Relaxed structures: KLiBe2As2

In KLiBe2As2, every As atom was replaced by P, Sb or Bi. Each began in the structure of KLiBe2As2, and the atoms and the lattice relaxed within its symmetry.

KLiBe2As2 (P-3m1), relaxed in PBEsol (VASP):
{"group": "P-3m1", "cell": {"a": 3.827, "c": 8.605}, "sites": [["As", "2d", "1/3", "2/3", 0.7039], ["Be", "2d", "1/3", "2/3", 0.318], ["K", "1a", 0, 0, 0], ["Li", "1b", 0, 0, 0.5]]}

KLiBe2As2 (P-3m1), relaxed in mBEEF (VASP):
{"group": "P-3m1", "cell": {"a": 3.807, "c": 8.921}, "sites": [["As", "2d", "1/3", "2/3", 0.7057], ["Be", "2d", "1/3", "2/3", 0.3101], ["K", "1a", 0, 0, 0], ["Li", "1b", 0, 0, 0.5]]}

KLiBe2P2 (P-3m1), relaxed in PBEsol (VASP):
{"group": "P-3m1", "cell": {"a": 3.679, "c": 8.51}, "sites": [["Be", "2d", "1/3", "2/3", 0.3117], ["K", "1a", 0, 0, 0], ["Li", "1b", 0, 0, 0.5], ["P", "2d", "1/3", "2/3", 0.7032]]}

KLiBe2P2 (P-3m1), relaxed in mBEEF (VASP):
{"group": "P-3m1", "cell": {"a": 3.674, "c": 8.721}, "sites": [["Be", "2d", "1/3", "2/3", 0.3085], ["K", "1a", 0, 0, 0], ["Li", "1b", 0, 0, 0.5], ["P", "2d", "1/3", "2/3", 0.7037]]}

KLiBe2Sb2 (P-3m1), relaxed in PBEsol (VASP):
{"group": "P-3m1", "cell": {"a": 4.174, "c": 8.519}, "sites": [["Be", "2d", "1/3", "2/3", 0.3768], ["K", "1a", 0, 0, 0], ["Li", "1b", 0, 0, 0.5], ["Sb", "2d", "1/3", "2/3", 0.7022]]}

KLiBe2Sb2 (P-3m1), relaxed in mBEEF (VASP):
{"group": "P-3m1", "cell": {"a": 4.164, "c": 8.791}, "sites": [["Be", "2d", "1/3", "2/3", 0.3677], ["K", "1a", 0, 0, 0], ["Li", "1b", 0, 0, 0.5], ["Sb", "2d", "1/3", "2/3", 0.6986]]}

KLiBe2Bi2 (P-3m1), relaxed in PBEsol (VASP) (doubtful: two programs disagree under PBEsol):
{"group": "P-3m1", "cell": {"a": 4.278, "c": 8.639}, "sites": [["Be", "2d", "1/3", "2/3", 0.387], ["Bi", "2d", "1/3", "2/3", 0.7076], ["K", "1a", 0, 0, 0], ["Li", "1b", 0, 0, 0.5]]}

KLiBe2Bi2 (P-3m1), relaxed in mBEEF (VASP):
{"group": "P-3m1", "cell": {"a": 4.279, "c": 8.827}, "sites": [["Be", "2d", "1/3", "2/3", 0.3827], ["Bi", "2d", "1/3", "2/3", 0.7033], ["K", "1a", 0, 0, 0], ["Li", "1b", 0, 0, 0.5]]}

KLiBe2Sb2 (P-3m1), held on the lattice of KLiBe2As2, relaxed in r2SCAN (VASP):
{"group": "P-3m1", "cell": {"a": 3.823, "c": 8.93}, "sites": [["Be", "2d", "1/3", "2/3", 0.3937], ["K", "1a", 0, 0, 0], ["Li", "1b", 0, 0, 0.5], ["Sb", "2d", "1/3", "2/3", 0.7013]]}

KLiBe2Sb2 (P-3m1), held on the lattice of KLiBe2As2, relaxed in PBEsol (VASP):
{"group": "P-3m1", "cell": {"a": 3.826, "c": 8.611}, "sites": [["Be", "2d", "1/3", "2/3", 0.3973], ["K", "1a", 0, 0, 0], ["Li", "1b", 0, 0, 0.5], ["Sb", "2d", "1/3", "2/3", 0.7057]]}

KLiBe2Sb2 (P-3m1), held on the lattice of KLiBe2As2, relaxed in mBEEF (VASP):
{"group": "P-3m1", "cell": {"a": 3.807, "c": 8.918}, "sites": [["Be", "2d", "1/3", "2/3", 0.3914], ["K", "1a", 0, 0, 0], ["Li", "1b", 0, 0, 0.5], ["Sb", "2d", "1/3", "2/3", 0.7]]}
